Relaxed structures: Zr2CoPd3Ge3

In Zr2CoPd3Ge3, a fraction x of the Pd atoms was replaced by Ni. Every composition used one cell of 9 atoms with 3 of these sites, and the atoms and the lattice relaxed.

Zr2CoPd3Ge3 (Amm2), unstable to distortion according to a learned potential, relaxed in r2SCAN:
{"group": "Amm2", "cell": {"a": 3.995, "b": 10.648, "c": 6.791}, "sites": [["Co", "2a", 0, 0, 0.4717], ["Ge", "2a", 0, 0, 0.1005], ["Ge", "4e", 0.5, 0.14, 0.468], ["Pd", "2b", 0.5, 0, 0.76], ["Pd", "4e", 0.5, 0.1392, 0.092], ["Zr", "4d", 0, 0.1983, 0.774]]}

Zr2CoPd3Ge3 (Amm2), unstable to distortion according to a learned potential, relaxed in HSE12s:
{"group": "Amm2", "cell": {"a": 3.975, "b": 10.718, "c": 6.773}, "sites": [["Co", "2a", 0, 0, 0.4475], ["Ge", "2a", 0, 0, 0.0881], ["Ge", "4e", 0.5, 0.1441, 0.475], ["Pd", "2b", 0.5, 0, 0.7613], ["Pd", "4e", 0.5, 0.1374, 0.0984], ["Zr", "4d", 0, 0.2002, 0.7781]]}

Zr2CoNiPd2Ge3 (Amm2), unstable to distortion according to a learned potential, relaxed in PBEsol:
{"group": "Amm2", "cell": {"a": 3.987, "b": 10.406, "c": 6.6}, "sites": [["Co", "2a", 0, 0, 0.4837], ["Ge", "2a", 0, 0, 0.1103], ["Ge", "4e", 0.5, 0.1374, 0.4704], ["Ni", "2b", 0.5, 0, 0.7536], ["Pd", "4e", 0.5, 0.1362, 0.0828], ["Zr", "4d", 0, 0.1921, 0.7731]]}

Zr2CoNiPd2Ge3 (Amm2), unstable to distortion according to a learned potential, relaxed in HSE06:
{"group": "Amm2", "cell": {"a": 4.007, "b": 10.391, "c": 6.647}, "sites": [["Co", "2a", 0, 0, 0.4797], ["Ge", "2a", 0, 0, 0.1105], ["Ge", "4e", 0.5, 0.1367, 0.4718], ["Ni", "2b", 0.5, 0, 0.7548], ["Pd", "4e", 0.5, 0.1363, 0.0838], ["Zr", "4d", 0, 0.1921, 0.7719]]}

Zr2CoNiPd2Ge3 (Amm2), unstable to distortion according to a learned potential, relaxed in HSE12s:
{"group": "Amm2", "cell": {"a": 4.011, "b": 10.442, "c": 6.614}, "sites": [["Co", "2a", 0, 0, 0.4646], ["Ge", "2a", 0, 0, 0.095], ["Ge", "4e", 0.5, 0.1387, 0.4776], ["Ni", "2b", 0.5, 0, 0.7589], ["Pd", "4e", 0.5, 0.1356, 0.0891], ["Zr", "4d", 0, 0.1946, 0.774]]}

Zr2CoNi2PdGe3 (Amm2), relaxed in PBEsol:
{"group": "Amm2", "cell": {"a": 3.928, "b": 10.036, "c": 6.602}, "sites": [["Co", "2a", 0, 0, 0.4749], ["Ge", "2a", 0, 0, 0.0936], ["Ge", "4e", 0.5, 0.1439, 0.4633], ["Ni", "4e", 0.5, 0.136, 0.0964], ["Pd", "2b", 0.5, 0, 0.7725], ["Zr", "4d", 0, 0.2068, 0.7699]]}

Zr2CoNi2PdGe3 (Amm2), relaxed in HSE06:
{"group": "Amm2", "cell": {"a": 3.951, "b": 9.988, "c": 6.666}, "sites": [["Co", "2a", 0, 0, 0.4709], ["Ge", "2a", 0, 0, 0.0938], ["Ge", "4e", 0.5, 0.1432, 0.4637], ["Ni", "4e", 0.5, 0.1365, 0.0991], ["Pd", "2b", 0.5, 0, 0.7756], ["Zr", "4d", 0, 0.207, 0.767]]}

Zr2CoNi2PdGe3 (Amm2), relaxed in HSE12s:
{"group": "Amm2", "cell": {"a": 3.946, "b": 10.057, "c": 6.631}, "sites": [["Co", "2a", 0, 0, 0.4591], ["Ge", "2a", 0, 0, 0.0911], ["Ge", "4e", 0.5, 0.1469, 0.4669], ["Ni", "4e", 0.5, 0.1339, 0.1001], ["Pd", "2b", 0.5, 0, 0.7736], ["Zr", "4d", 0, 0.2059, 0.771]]}

Zr2CoNi3Ge3 (Amm2), relaxed in PBEsol:
{"group": "Amm2", "cell": {"a": 3.909, "b": 9.94, "c": 6.45}, "sites": [["Co", "2a", 0, 0, 0.4808], ["Ge", "2a", 0, 0, 0.0948], ["Ge", "4e", 0.5, 0.1422, 0.468], ["Ni", "2b", 0.5, 0, 0.7667], ["Ni", "4e", 0.5, 0.1321, 0.0874], ["Zr", "4d", 0, 0.2008, 0.7735]]}

Zr2CoNi3Ge3 (Amm2), relaxed in HSE06:
{"group": "Amm2", "cell": {"a": 3.93, "b": 9.906, "c": 6.498}, "sites": [["Co", "2a", 0, 0, 0.4775], ["Ge", "2a", 0, 0, 0.0967], ["Ge", "4e", 0.5, 0.1417, 0.4683], ["Ni", "2b", 0.5, 0, 0.7681], ["Ni", "4e", 0.5, 0.1319, 0.0882], ["Zr", "4d", 0, 0.2, 0.7723]]}

Zr2CoNi3Ge3 (Amm2), relaxed in HSE12s:
{"group": "Amm2", "cell": {"a": 3.936, "b": 9.91, "c": 6.474}, "sites": [["Co", "2a", 0, 0, 0.4682], ["Ge", "2a", 0, 0, 0.0927], ["Ge", "4e", 0.5, 0.1434, 0.4711], ["Ni", "2b", 0.5, 0, 0.7699], ["Ni", "4e", 0.5, 0.1309, 0.0902], ["Zr", "4d", 0, 0.2004, 0.7733]]}
